Tetragonal K2Na2Cd4BiAs3 from first principles

K2Na2Cd4BiAs3 was modelled from KNaMg2Bi2 (P4mm) by replacing Mg by Cd, then replacing 75% of the Bi by As in an ordered pattern.

Method
Structure relaxed by r2SCAN in our DFT code. Also run on that structure: the hybrid HSE06 (VASP). Relaxed separately: PBEsol (our DFT code).

Computing times, on virtual CPUs of a shared AMD EPYC server
Method | k-points | One run
r2SCAN (our DFT code) | 4×4×4 | 82 s on 1 CPU
PBEsol (our DFT code) | 4×4×4 | 40 s on 1 CPU
LAK (VASP) | 4×4×4 | not given
HSE06 (VASP) | 3×3×3 | not given
One run is the wall time to compute the 12-atom cell from scratch, at fixed geometry with those k-points, plus any analysis of its bands, orbitals and charges, which differs between methods.

Spin-orbit coupling is left out of the properties listed below, though the crystal holds Bi.

Structure
The crystal is tetragonal (I4mm). Its primitive cell in extended XYZ format, in Å:
12
Lattice="-4.5792 4.5792 0 -4.5792 -4.5792 0 4.5792 0 7.8597" pbc="T T T"
Na -2.29 -2.29 2.467
Na -2.29 2.29 2.508
Cd 2.29 0.054 4.996
Cd -2.29 -0.054 4.996
Cd 0.054 2.29 4.996
Cd -0.054 -2.29 4.996
K 0 0 0.036
K -4.579 0 0.036
As 0 0 3.332
As -4.579 0 3.332
As -2.29 -2.29 6.654
Bi -2.29 2.29 6.852

Properties
Band gap (eV): r2SCAN gives 0.17, HSE06 gives 0.27, PBEsol gives 0.00
Formation energy (eV/atom): r2SCAN gives −0.455, PBEsol gives −0.328
Volume per atom (Å³): r2SCAN gives 27.47, PBEsol gives 26.76
Bulk modulus (GPa): PBEsol gives 27
Shear modulus (GPa): PBEsol gives 14
Debye temperature from elasticity (K): PBEsol gives 180

The r2SCAN gap is so narrow that the bands may be crossed or inverted.

Stability
At 0 K, r2SCAN finds no imaginary vibration at the zone centre. Its r2SCAN energy of mixing from KNaCd2Bi2 and KNaCd2As2 in the P4mm structure is +19 meV/atom.